TiCrTaC3 (I4mm)

This crystal was derived from TiWTaC3 (I4mm; itself made from TaC by substitution) by replacing W by Cr.

How was it computed?
Structure relaxed by PBE in the program ABINIT. Relaxed separately: the machine-learned potential MACE-MPA-0.

Computing times, on virtual CPUs of a shared server
Method | k-points | One run
PBE (ABINIT) | 12×12×12 | 9 min on 16 CPUs
MACE-MPA-0 | n/a | under 1 s on 1 CPU
One run is the wall time to compute the 6-atom cell from scratch, at fixed geometry with those k-points, plus any analysis of its bands, orbitals and charges, which differs between methods.

The density of states is a broadened average over interpolated bands, and can be 20% or more from the value at the Fermi level itself. The formation energy's elemental references include diamond-cubic C. The spins were started parallel, and another order may lie lower.

What does the calculation predict?
Formation energy (eV/atom): PBE gives −0.465, MACE-MPA-0 gives −0.508
Spin moment per atom (μB): PBE gives 0.33
Volume per atom (Å³): PBE gives 10.21, MACE-MPA-0 gives 10.00
Bulk modulus (GPa): MACE-MPA-0 gives 288
Density of states at E_F (states/eV per atom): PBE gives 0.42

It has no band gap in PBE, and the states at the Fermi level are mainly Cr d and C p.

What is known of its stability?
At 0 K, MACE-MPA-0 finds it unstable, with imaginary vibration in a supercell of 24 atoms (down to 37i cm⁻¹).

Where are the atoms?
The crystal is tetragonal (I4mm). Its primitive cell in POSCAR format:
TiCrTaC3
1.0
0 -3.0805 0
-3.0805 0 0
-1.5402 -1.5402 -6.4576
C Ti Ta Cr
3 1 1 1
Direct
0.8349 0.8349 0.3302
0.169 0.169 0.6619
0.4961 0.4961 0.0078
0.9951 0.9951 0.0099
0.6677 0.6677 0.6646
0.3372 0.3372 0.3256